Crystal record: Mo5Ir4Ni (P4/mmm)

The starting structure is a calculated one from the Alexandria database (agm006116580).

The geometry is from r2SCAN (our DFT code, 500 eV cutoff) under symmetry constraints. Single-point runs followed with the hybrid HSE06 (our DFT code). Values from PBEsol (our DFT code) and the machine-learned potential SevenNet-0 follow a separate relaxation.

Computing times, on virtual CPUs of a shared AMD EPYC server
Method | k-points | One run
r2SCAN (our DFT code) | 11×11×2 | 65 s on 1 CPU
r2SCAN (VASP) | 11×11×2 | not given
PBEsol (our DFT code) | 11×11×2 | 44 s on 1 CPU
r2SCAN (our DFT code, second run) | 11×11×2 | 45 s on 1 CPU
HSE06 (our DFT code) | 10×10×2 | 56 s on 6 CPUs
HISS (our DFT code) | 10×10×2 | 59 s on 6 CPUs
SevenNet-0 | n/a | under 1 s on 1 CPU
One run is the wall time to compute the 10-atom cell from scratch, at fixed geometry with those k-points, plus any analysis of its bands, orbitals and charges, which differs between methods.

The properties listed below are for a state with no moment on Ni. HSE06 tends to make a metal's bands too wide and its moments too large, so a GGA is often nearer to measurement. The density of states is a broadened average over interpolated bands, and can be 20% or more from the value at the Fermi level itself.

The crystal is tetragonal (P4/mmm). Its primitive cell in extended XYZ format, in Å:
10
Lattice="2.7373 0 0 0 2.7373 0 0 0 19.2372" pbc="T T T"
Ni 1.369 1.369 9.619
Mo 0 0 0
Mo 0 0 3.907
Mo 0 0 15.33
Mo 0 0 7.812
Mo 0 0 11.425
Ir 1.369 1.369 1.957
Ir 1.369 1.369 17.28
Ir 1.369 1.369 5.864
Ir 1.369 1.369 13.373

Property | r2SCAN | HSE06 | PBEsol | SevenNet-0
Formation energy (eV/atom) | −0.230 | n/a | −0.239 | −0.288
Volume per atom (Å³) | 14.41 | n/a | 14.21 | 14.83
Bulk modulus (GPa) | n/a | n/a | 320 | 289
Density of states at E_F (states/eV per atom) | 0.60 | 0.43 | 0.65 | n/a
Shear modulus (GPa) | n/a | n/a | 175 | 52
Debye temperature from elasticity (K) | n/a | n/a | 462 | 258
Highest phonon at Γ (cm⁻¹) | n/a | n/a | 255 | 243

It has no band gap in r2SCAN, and the states at the Fermi level are mainly Mo d and Ir d. It has none in HSE06 or HISS either.

At 0 K, PBEsol finds no imaginary vibration at the zone centre.